Computed properties of NaRuO3 (R-3c)

This crystal was derived from LiRuO3 (R3c) by replacing Li by Na.

Our DFT code relaxed the cell in r2SCAN, with our DFT code's soft PAW datasets, plane waves to 500 eV, Gaussian smearing of 0.1 eV. A copy was also relaxed with the hybrid HSE06 (our DFT code) and PBEsol (our DFT code).

Computing times, on virtual CPUs of a shared AMD EPYC server
Method | k-points | One run
r2SCAN (our DFT code) | 7×7×7 | 70 s on 1 CPU
r2SCAN (VASP) | 7×7×7 | not given
PBEsol (our DFT code) | 7×7×7 | 40 s on 1 CPU
r2SCAN+SOC (VASP) | 7×7×7 | not given
MS2 (GPAW) | 7×7×7 | not given
HSE06 (our DFT code) | 7×7×7 | 85 s on 8 CPUs
PBEsol+DMFT (w2dynamics) | 8×8×8 | not given
One run is the wall time to compute the 10-atom cell from scratch, at fixed geometry with those k-points, plus any analysis of its bands, orbitals and charges, which differs between methods. DMFT's k-points and times are for primitive cells, which can have fewer atoms, and one run covers its bands and all the iterations of its loop.

r2SCAN tends to overstate a metal's moments. HSE06 tends to make a metal's bands too wide and its moments too large, so a GGA is often nearer to measurement. The density of states is a broadened average over interpolated bands, and can be 20% or more from the value at the Fermi level itself. Bulk NaRuO3 was computed with parallel spins. At its relaxed geometry under PBEsol, the lower of two antiparallel starts ends about 30 meV per magnetic atom lower, so the moment, gap and stability given are not the ground state's. That test may not hold for r2SCAN, which finds much larger moments.

The crystal is trigonal (R-3c). Its primitive cell in extended XYZ format, in Å:
10
Lattice="2.6808 1.5477 4.3422 -2.6808 1.5477 4.3422 0 -3.0955 4.3422" pbc="T T T"
Na 0 0 0.451
Na 0 0 6.965
O -1.133 -1.132 4.794
O -0.414 1.548 4.794
O 1.547 -0.415 4.794
O -2.267 0 6.965
O 1.133 -1.963 6.965
O 1.133 1.963 6.965
Ru 0 0 10.221
Ru 0 0 3.708

Formation energy (eV/atom): r2SCAN gives −1.336
Spin moment per atom (μB): r2SCAN gives 0.45, HSE06 gives 0.60, PBEsol gives 0.12
Volume per atom (Å³): r2SCAN gives 10.81
Density of states within 0.4 eV of E_F (states/eV per atom): r2SCAN gives 0.40, HSE06 gives 0.23, PBEsol gives 0.71

It has no band gap in r2SCAN, and the states at the Fermi level are mainly Ru d and O p. It has none in HSE06 either. Dynamical mean-field theory (PBEsol+DMFT in w2dynamics; U = 4.8 eV and J = 0.62 eV on Ru d; a static U of 8 eV on O p) describes the paramagnet at 600 K. Such results depend on U and J, and some true Mott insulators stay metals. The paramagnet is a metal whose quasiparticles are damped, so its mass enhancement is rough. It has a mass enhancement of 2.2 and unscreened d moments of up to 1.1 μB.

At 0 K, r2SCAN finds no imaginary vibration at the zone centre, though HSE06 finds it unstable against strain.